Crystal record: MgAlSi (P4/nmm)

MgAlSi was modelled from NaAlSi (P4/nmm) by replacing Na by Mg.

Structure relaxed by PBEsol in our DFT code. Relaxed separately: the machine-learned potential PET-OMAD-S.

Computing times, on virtual CPUs of a shared Intel Xeon (Granite Rapids) server
Method | k-points | One run
PBEsol (our DFT code) | 9×9×5 | 13 s on 1 CPU
r2SCAN (our DFT code) | 9×9×5 | 16 s on 1 CPU
PET-OMAD-S | n/a | under 1 s on 1 CPU
One run is the wall time to compute the 6-atom cell from scratch, at fixed geometry with those k-points, plus any analysis of its bands, orbitals and charges, which differs between methods.

PBEsol: This metal's shear constants change too much with the k-mesh or smearing to give. The plasma energy is the unscreened one, from the bands' slopes on the Fermi surface, which was sampled on a fine grid of its own, and not on the k-mesh. It is not the plasmon's energy, which is shifted by transitions between bands. Among metals that have been measured, Drude fits to optical data mostly come within 10% of such values for simple and noble metals. They are up to about 40% lower for transition metals and their compounds, and lower still for strongly correlated ones. The mean over directions is a root mean square. The resistivity is only the part that phonons cause in a perfect, ordered crystal, by the Boltzmann equation with harmonic phonons and no thermal expansion. In tests, half of 39 compounds measured 1.2 to 2 times PBEsol's, in part from their defects. A third measured more, carbides often several times as much, and a few somewhat less. The mean over directions is the inverse of the mean conductivity, and is near a polycrystal's value.

The crystal is tetragonal (P4/nmm). Its primitive cell in POSCAR format:
MgAlSi
1.0
3.9796 0 0
0 3.9796 0
0 0 6.7591
Mg Al Si
2 2 2
Direct
0.5 0 0.6451
0 0.5 0.3549
0 0 0
0.5 0.5 0
0.5 0 0.244
0 0.5 0.756

Property | Method and value
Formation energy (eV/atom) | PBEsol gives −0.036, PET-OMAD-S gives −0.025
Volume per atom (Å³) | PBEsol gives 17.84, PET-OMAD-S gives 17.77
Resistivity from phonons at 300 K (mean over directions), in μΩ cm | PBEsol gives 9.9
Drude plasma energy (mean over directions), in eV | PBEsol gives 6.98

It has no band gap in PBEsol. Local-orbital PBE in the program CP2K has no result, as its relaxation didn't settle in 14 steps.

At 0 K, PBEsol finds no imaginary vibration in a supercell of 108 atoms.